Relaxed structures: Ta3Al2C

In Ta3Al2C, one Al atom in 16 was replaced by Ni or Tl. All runs used one cell of 48 atoms, in which the atoms and the lattice relaxed.

Ta3Al2C (P4132), relaxed in vdW-DF3-opt1 (Quantum ESPRESSO):
{"group": "P4_132", "cell": {"a": 7.041}, "sites": [["Al", "8c", 0.0698, 0.0698, 0.0698], ["C", "4a", 0.125, 0.625, 0.875], ["Ta", "12d", 0.0453, 0.875, 0.7047]]}

Ni substituting for Al in Ta3Al2C (P4132), 1 in 16, relaxed in r2SCAN (our DFT code):
{"group": "R3", "cell": {"a": 9.964, "c": 24.436}, "sites": [["Al", "3a", 0, 0, 0.3395], ["Al", "3a", 0, 0, 0.5351], ["Al", "3a", 0, 0, 0.8402], ["Al", "9b", 0.0454, 0.45, 0.9892], ["Al", "9b", 0.046, 0.4529, 0.4869], ["Al", "9b", 0.1184, 0.379, 0.2203], ["Al", "9b", 0.1333, 0.3971, 0.7188], ["C", "3a", 0, 0, 0.187], ["C", "3a", 0, 0, 0.6876], ["C", "9b", 0.0836, 0.6668, 0.6047], ["C", "9b", 0.0836, 0.6674, 0.1046], ["Ni", "3a", 0, 0, 0.036], ["Ta", "9b", 0.0004, 0.1683, 0.9378], ["Ta", "9b", 0.0007, 0.1707, 0.4373], ["Ta", "9b", 0.0561, 0.8628, 0.6309], ["Ta", "9b", 0.0568, 0.8631, 0.131], ["Ta", "9b", 0.0867, 0.7519, 0.0209], ["Ta", "9b", 0.0869, 0.7532, 0.521], ["Ta", "9b", 0.1934, 0.1366, 0.2441], ["Ta", "9b", 0.1935, 0.1384, 0.7441]]}

Ni substituting for Al in Ta3Al2C (P4132), 1 in 16, relaxed in PBEsol (our DFT code):
{"group": "R3", "cell": {"a": 9.923, "c": 24.335}, "sites": [["Al", "3a", 0, 0, 0.1593], ["Al", "3a", 0, 0, 0.4654], ["Al", "3a", 0, 0, 0.6601], ["Al", "9b", 0.0451, 0.4522, 0.1132], ["Al", "9b", 0.0633, 0.4673, 0.6147], ["Al", "9b", 0.1172, 0.3782, 0.344], ["Al", "9b", 0.1202, 0.3788, 0.8463], ["C", "3a", 0, 0, 0.3123], ["C", "3a", 0, 0, 0.813], ["C", "9b", 0.0001, 0.7502, 0.062], ["C", "9b", 0.0007, 0.7503, 0.5621], ["Ni", "3a", 0, 0, 0.9644], ["Ta", "9b", 0.0004, 0.5801, 0.8123], ["Ta", "9b", 0.0012, 0.5812, 0.3124], ["Ta", "9b", 0.0549, 0.8615, 0.2558], ["Ta", "9b", 0.0568, 0.8635, 0.7559], ["Ta", "9b", 0.1633, 0.496, 0.2294], ["Ta", "9b", 0.1654, 0.4984, 0.7288], ["Ta", "9b", 0.1933, 0.1372, 0.3691], ["Ta", "9b", 0.1936, 0.1367, 0.8691]]}

Ni substituting for Al in Ta3Al2C (P4132), 1 in 16, relaxed in vdW-DF3-opt1 (Quantum ESPRESSO):
{"group": "R3", "cell": {"a": 9.939, "c": 24.375}, "sites": [["Al", "3a", 0, 0, 0.3399], ["Al", "3a", 0, 0, 0.5347], ["Al", "3a", 0, 0, 0.8406], ["Al", "9b", 0.0448, 0.4504, 0.9893], ["Al", "9b", 0.0455, 0.4535, 0.487], ["Al", "9b", 0.1188, 0.3784, 0.2201], ["Al", "9b", 0.1341, 0.3969, 0.7187], ["C", "3a", 0, 0, 0.187], ["C", "3a", 0, 0, 0.6877], ["C", "9b", 0.0835, 0.6668, 0.6047], ["C", "9b", 0.0837, 0.6674, 0.1046], ["Ni", "3a", 0, 0, 0.0355], ["Ta", "9b", 0.0003, 0.1683, 0.9379], ["Ta", "9b", 0.0007, 0.1708, 0.4373], ["Ta", "9b", 0.0562, 0.8629, 0.6309], ["Ta", "9b", 0.0569, 0.8633, 0.1309], ["Ta", "9b", 0.0868, 0.7522, 0.021], ["Ta", "9b", 0.0871, 0.7533, 0.521], ["Ta", "9b", 0.1933, 0.1364, 0.2441], ["Ta", "9b", 0.1934, 0.1386, 0.7442]]}

Ni substituting for Al in Ta3Al2C (P4132), 1 in 16, relaxed in r2SCAN+rVV10 (our DFT code):
{"group": "R3", "cell": {"a": 9.945, "c": 24.388}, "sites": [["Al", "3a", 0, 0, 0.1597], ["Al", "3a", 0, 0, 0.465], ["Al", "3a", 0, 0, 0.6604], ["Al", "9b", 0.0456, 0.4518, 0.1131], ["Al", "9b", 0.0635, 0.4666, 0.6145], ["Al", "9b", 0.1168, 0.3787, 0.3442], ["Al", "9b", 0.1197, 0.3792, 0.8464], ["C", "3a", 0, 0, 0.3124], ["C", "3a", 0, 0, 0.813], ["C", "9b", 0.0001, 0.7502, 0.062], ["C", "9b", 0.0008, 0.7503, 0.5621], ["Ni", "3a", 0, 0, 0.9641], ["Ta", "9b", 0.0004, 0.5801, 0.8123], ["Ta", "9b", 0.0014, 0.5813, 0.3124], ["Ta", "9b", 0.0551, 0.8616, 0.2558], ["Ta", "9b", 0.0568, 0.8635, 0.7559], ["Ta", "9b", 0.1632, 0.4959, 0.2294], ["Ta", "9b", 0.1653, 0.4983, 0.7288], ["Ta", "9b", 0.1933, 0.1371, 0.3692], ["Ta", "9b", 0.1936, 0.1368, 0.869]]}

Tl substituting for Al in Ta3Al2C (P4132), 1 in 16, relaxed in r2SCAN (our DFT code):
{"group": "R3", "cell": {"a": 10.005, "c": 24.514}, "sites": [["Al", "3a", 0, 0, 0.1604], ["Al", "3a", 0, 0, 0.4645], ["Al", "3a", 0, 0, 0.6603], ["Al", "9b", 0.0392, 0.4468, 0.6125], ["Al", "9b", 0.0475, 0.4536, 0.1134], ["Al", "9b", 0.1198, 0.3804, 0.8448], ["Al", "9b", 0.1199, 0.381, 0.3457], ["C", "3a", 0, 0, 0.3124], ["C", "3a", 0, 0, 0.8129], ["C", "9b", 0.0014, 0.7511, 0.0616], ["C", "9b", 0.0841, 0.667, 0.2286], ["Ta", "9b", 0.0005, 0.5797, 0.8123], ["Ta", "9b", 0.0061, 0.5835, 0.3124], ["Ta", "9b", 0.0556, 0.8623, 0.2558], ["Ta", "9b", 0.0562, 0.8631, 0.7561], ["Ta", "9b", 0.1619, 0.4927, 0.7311], ["Ta", "9b", 0.1637, 0.4964, 0.2292], ["Ta", "9b", 0.1939, 0.1367, 0.3691], ["Ta", "9b", 0.1949, 0.7246, 0.5349], ["Tl", "3a", 0, 0, 0.9666]]}

Tl substituting for Al in Ta3Al2C (P4132), 1 in 16, relaxed in PBEsol (our DFT code):
{"group": "R3", "cell": {"a": 9.963, "c": 24.413}, "sites": [["Al", "3a", 0, 0, 0.16], ["Al", "3a", 0, 0, 0.465], ["Al", "3a", 0, 0, 0.6599], ["Al", "9b", 0.0386, 0.4475, 0.6127], ["Al", "9b", 0.047, 0.4542, 0.1135], ["Al", "9b", 0.1202, 0.3798, 0.8447], ["Al", "9b", 0.1204, 0.3804, 0.3455], ["C", "3a", 0, 0, 0.3124], ["C", "3a", 0, 0, 0.8128], ["C", "9b", 0.0013, 0.7511, 0.0617], ["C", "9b", 0.084, 0.6669, 0.2286], ["Ta", "9b", 0.0005, 0.5798, 0.8123], ["Ta", "9b", 0.0057, 0.5833, 0.3124], ["Ta", "9b", 0.0555, 0.8622, 0.2558], ["Ta", "9b", 0.0563, 0.8631, 0.7562], ["Ta", "9b", 0.1619, 0.493, 0.731], ["Ta", "9b", 0.1637, 0.4964, 0.2292], ["Ta", "9b", 0.1938, 0.1368, 0.3691], ["Ta", "9b", 0.195, 0.7246, 0.5349], ["Tl", "3a", 0, 0, 0.9667]]}

Tl substituting for Al in Ta3Al2C (P4132), 1 in 16, relaxed in vdW-DF3-opt1 (Quantum ESPRESSO):
{"group": "R3", "cell": {"a": 9.98, "c": 24.454}, "sites": [["Al", "3a", 0, 0, 0.16], ["Al", "3a", 0, 0, 0.4649], ["Al", "3a", 0, 0, 0.6599], ["Al", "9b", 0.0382, 0.447, 0.6127], ["Al", "9b", 0.0471, 0.4542, 0.1135], ["Al", "9b", 0.1202, 0.3798, 0.8447], ["Al", "9b", 0.1204, 0.3804, 0.3456], ["C", "3a", 0, 0, 0.3124], ["C", "3a", 0, 0, 0.8128], ["C", "9b", 0.0013, 0.7511, 0.0617], ["C", "9b", 0.0841, 0.6669, 0.2286], ["Ta", "9b", 0.0004, 0.5797, 0.8123], ["Ta", "9b", 0.0059, 0.5834, 0.3124], ["Ta", "9b", 0.0555, 0.8622, 0.2558], ["Ta", "9b", 0.0562, 0.8631, 0.7561], ["Ta", "9b", 0.1617, 0.4927, 0.7311], ["Ta", "9b", 0.1637, 0.4963, 0.2292], ["Ta", "9b", 0.1938, 0.1368, 0.3691], ["Ta", "9b", 0.195, 0.7247, 0.5348], ["Tl", "3a", 0, 0, 0.9668]]}

Tl substituting for Al in Ta3Al2C (P4132), 1 in 16, relaxed in r2SCAN+rVV10 (our DFT code):
{"group": "R3", "cell": {"a": 9.985, "c": 24.464}, "sites": [["Al", "3a", 0, 0, 0.1603], ["Al", "3a", 0, 0, 0.4646], ["Al", "3a", 0, 0, 0.6602], ["Al", "9b", 0.0392, 0.447, 0.6126], ["Al", "9b", 0.0474, 0.4537, 0.1134], ["Al", "9b", 0.1199, 0.3803, 0.8448], ["Al", "9b", 0.12, 0.3809, 0.3456], ["C", "3a", 0, 0, 0.3124], ["C", "3a", 0, 0, 0.8129], ["C", "9b", 0.0013, 0.7511, 0.0616], ["C", "9b", 0.0841, 0.667, 0.2286], ["Ta", "9b", 0.0005, 0.5796, 0.8123], ["Ta", "9b", 0.0059, 0.5833, 0.3124], ["Ta", "9b", 0.0556, 0.8623, 0.2558], ["Ta", "9b", 0.0563, 0.8632, 0.7561], ["Ta", "9b", 0.1618, 0.4927, 0.7311], ["Ta", "9b", 0.1636, 0.4964, 0.2292], ["Ta", "9b", 0.1938, 0.1367, 0.3691], ["Ta", "9b", 0.195, 0.7245, 0.535], ["Tl", "3a", 0, 0, 0.9667]]}

Tl substituting for Al in Ta3Al2C (P4132), 1 in 16, relaxed in HSE06 (our DFT code):
{"group": "R3", "cell": {"a": 9.991, "c": 24.488}, "sites": [["Al", "3a", 0, 0, 0.1604], ["Al", "3a", 0, 0, 0.4645], ["Al", "3a", 0, 0, 0.6603], ["Al", "9b", 0.039, 0.4466, 0.6126], ["Al", "9b", 0.0474, 0.4534, 0.1134], ["Al", "9b", 0.1199, 0.381, 0.3456], ["Al", "9b", 0.1199, 0.3805, 0.8448], ["C", "3a", 0, 0, 0.3124], ["C", "3a", 0, 0, 0.8128], ["C", "9b", 0.0011, 0.7509, 0.0618], ["C", "9b", 0.0841, 0.6669, 0.2287], ["Ta", "9b", 0.0002, 0.5799, 0.8123], ["Ta", "9b", 0.0055, 0.5836, 0.3125], ["Ta", "9b", 0.0555, 0.862, 0.2558], ["Ta", "9b", 0.0562, 0.8631, 0.7561], ["Ta", "9b", 0.162, 0.4932, 0.7309], ["Ta", "9b", 0.1637, 0.4966, 0.2291], ["Ta", "9b", 0.1937, 0.1366, 0.3691], ["Ta", "9b", 0.195, 0.7245, 0.5349], ["Tl", "3a", 0, 0, 0.9664]]}
